PtAu3Al8 (Pm-3m)

PtAu3Al8 was derived from AuAl2 (Fm-3m) by replacing 25% of the Au by Pt in an ordered pattern.

Method
We optimised the atoms and lattice with plane-wave r2SCAN in our DFT code, keeping the symmetry. For comparison we relaxed it with the hybrid HSE06 (our DFT code) and PBEsol (our DFT code).

Computing times, on virtual CPUs of a shared AMD EPYC server
Method | k-points | One run
r2SCAN (our DFT code) | 5×5×5 | 19 s on 1 CPU
r2SCAN (VASP) | 5×5×5 | not given
PBEsol (our DFT code) | 5×5×5 | 13 s on 1 CPU
rMS-RPBEl (VASP) | 5×5×5 | not given
LAK (VASP) | 5×5×5 | not given
HSE06 (our DFT code) | 5×5×5 | 35 s on 4 CPUs
One run is the wall time to compute the 12-atom cell from scratch, at fixed geometry with those k-points, plus any analysis of its bands, orbitals and charges, which differs between methods.

r2SCAN: This metal's phonons change too much with the k-mesh or smearing to give. HSE06 tends to make a metal's bands too wide and its moments too large, so a GGA is often nearer to measurement. The density of states is a broadened average over interpolated bands, and can be 20% or more from the value at the Fermi level itself.

Structure
The crystal is cubic (Pm-3m). Its primitive cell in POSCAR format:
PtAu3Al8
1.0
0 -5.9904 0
0 0 5.9904
-5.9904 0 0
Al Pt Au
8 1 3
Direct
0.755 0.245 0.755
0.755 0.755 0.245
0.245 0.245 0.245
0.245 0.755 0.755
0.245 0.755 0.245
0.245 0.245 0.755
0.755 0.755 0.755
0.755 0.245 0.245
0 0 0
0 0.5 0.5
0.5 0 0.5
0.5 0.5 0

Properties
Property | r2SCAN | HSE06 | PBEsol
Formation energy (eV/atom) | −0.607 | −0.595 | −0.560
Volume per atom (Å³) | 17.91 | 17.97 | 17.84
Bulk modulus (GPa) | n/a | 118 | 119
Density of states within 0.4 eV of E_F (states/eV per atom) | 0.38 | 0.35 | 0.39
Shear modulus (GPa) | n/a | 41 | 40
Debye temperature from elasticity (K) | n/a | 294 | 290

It has no band gap in r2SCAN. It has none in HSE06 either. With 7×7×7 k-points in place of 5×5×5, r2SCAN gives a density of states within 0.4 eV of E_F of 0.33 states/eV per atom. The force field EAM disagrees on the volume per atom, giving 19.37 Å³.

Stability
At 0 K, r2SCAN finds no imaginary vibration at the zone centre.